Relaxed structures: CdZnTe2

In CdZnTe2, one Cd atom in 8 was replaced by Ga, Sb or Hg. All runs used one cell of 32 atoms, in which the atoms and the lattice relaxed.

Ga substituting for Cd in CdZnTe2 (P-4m2), 1 in 8, spin-polarized, relaxed in PBE (Quantum ESPRESSO):
{"group": "I-42m", "cell": {"a": 12.737, "c": 12.899}, "sites": [["Cd", "2b", 0, 0, 0.5], ["Cd", "4c", 0, 0.5, 0], ["Cd", "8i", 0.2488, 0.2488, 0.0003], ["Ga", "2a", 0, 0, 0], ["Te", "8i", 0.1225, 0.1225, 0.866], ["Te", "8i", 0.1257, 0.1257, 0.3657], ["Te", "16j", 0.1249, 0.3747, 0.6352], ["Zn", "16j", 0.001, 0.2499, 0.2501]]}

Ga substituting for Cd in CdZnTe2 (P-4m2), 1 in 8, spin-polarized, relaxed in PBEsol (CP2K):
{"group": "I-42m", "cell": {"a": 12.604, "c": 12.741}, "sites": [["Cd", "2b", 0, 0, 0.5], ["Cd", "4c", 0, 0.5, 0], ["Cd", "8i", 0.2482, 0.2482, 0.0004], ["Ga", "2a", 0, 0, 0], ["Te", "8i", 0.1219, 0.1219, 0.8663], ["Te", "8i", 0.1261, 0.1261, 0.3665], ["Te", "16j", 0.1246, 0.3742, 0.6351], ["Zn", "16j", 0.0022, 0.25, 0.2502]]}

Sb substituting for Cd in CdZnTe2 (P-4m2), 1 in 8, spin-polarized, relaxed in PBE (Quantum ESPRESSO):
{"group": "I-42m", "cell": {"a": 12.76, "c": 13.099}, "sites": [["Cd", "2b", 0, 0, 0.5], ["Cd", "4c", 0, 0.5, 0], ["Cd", "8i", 0.248, 0.248, 0.0007], ["Sb", "2a", 0, 0, 0], ["Te", "8i", 0.1263, 0.1263, 0.3681], ["Te", "8i", 0.129, 0.129, 0.8535], ["Te", "16j", 0.1228, 0.3734, 0.1336], ["Zn", "16j", 0.0018, 0.2534, 0.2562]]}

Sb substituting for Cd in CdZnTe2 (P-4m2), 1 in 8, spin-polarized, relaxed in PBEsol (CP2K):
{"group": "I-42m", "cell": {"a": 12.616, "c": 12.967}, "sites": [["Cd", "2b", 0, 0, 0.5], ["Cd", "4c", 0, 0.5, 0], ["Cd", "8i", 0.247, 0.247, 0.0003], ["Sb", "2a", 0, 0, 0], ["Te", "8i", 0.1265, 0.1265, 0.369], ["Te", "8i", 0.1299, 0.1299, 0.8513], ["Te", "16j", 0.1223, 0.373, 0.1332], ["Zn", "16j", 0.002, 0.2537, 0.2571]]}

Hg substituting for Cd in CdZnTe2 (P-4m2), 1 in 8, relaxed in PBE (Quantum ESPRESSO):
{"group": "I-42m", "cell": {"a": 12.748, "c": 12.886}, "sites": [["Cd", "2b", 0, 0, 0.5], ["Cd", "4c", 0, 0.5, 0], ["Cd", "8i", 0.2499, 0.2499, 0.5002], ["Hg", "2a", 0, 0, 0], ["Te", "8i", 0.125, 0.125, 0.365], ["Te", "8i", 0.1256, 0.1256, 0.8645], ["Te", "16j", 0.1249, 0.3749, 0.135], ["Zn", "16j", 0, 0.25, 0.2502]]}

Hg substituting for Cd in CdZnTe2 (P-4m2), 1 in 8, relaxed in PBEsol (CP2K):
{"group": "I-42m", "cell": {"a": 12.604, "c": 12.739}, "sites": [["Cd", "2b", 0, 0, 0.5], ["Cd", "4c", 0, 0.5, 0], ["Cd", "8i", 0.2499, 0.2499, 0.5002], ["Hg", "2a", 0, 0, 0], ["Te", "8i", 0.1249, 0.1249, 0.3651], ["Te", "8i", 0.1256, 0.1256, 0.8646], ["Te", "16j", 0.125, 0.375, 0.1348], ["Zn", "16j", 0.0002, 0.2501, 0.2501]]}
